Computed properties of IrRhAl (Pmmm)

IrRhAl was modelled from RuRhAl (Pmmm; itself made from Al2Cu by substitution) by replacing Ru by Ir.

The geometry is from PBEsol (VASP, 500 eV cutoff) under symmetry constraints.

Computing times, on virtual CPUs of a shared server
Method | k-points | One run
PBEsol (VASP) | 13×8×9 | 60 s on 1 CPU
r2SCAN (VASP) | 13×8×9 | 5.1 min on 1 CPU
One run is the wall time to compute the 3-atom cell from scratch, at fixed geometry with those k-points, plus any analysis of its bands, orbitals and charges, which differs between methods.

A machine-learned potential finds that this structure, once disturbed, distorts and gains at least 293 meV per atom. The density of states is a broadened average over interpolated bands, and can be 20% or more from the value at the Fermi level itself. The Fermi velocity is from interpolated bands, which at times puts it 10 to 20% too low.

data_IrRhAl
_symmetry_space_group_name_H-M 'Pmmm'
_symmetry_Int_Tables_number 47
_cell_length_a 2.703
_cell_length_b 4.1
_cell_length_c 4.445
_cell_angle_alpha 90
_cell_angle_beta 90
_cell_angle_gamma 90
loop_
_atom_site_label
_atom_site_fract_x
_atom_site_fract_y
_atom_site_fract_z
Al1 0.5 0.5 0
Ir1 0.5 0 0.5
Rh1 0 0 0

Method | Formation energy (eV/atom) | Volume per atom (Å³) | Density of states at E_F (states/eV per atom) | Mean Fermi velocity (10⁵ m/s)
PBEsol | 0.026 | 16.42 | 1.03 | 4.0

It has no band gap in PBEsol, and the states at the Fermi level are mainly Ir d and Rh d. The machine-learned potential SevenNet-0 has no result, as it relaxes the crystal to another structure.

In PBEsol it is unstable against its elements.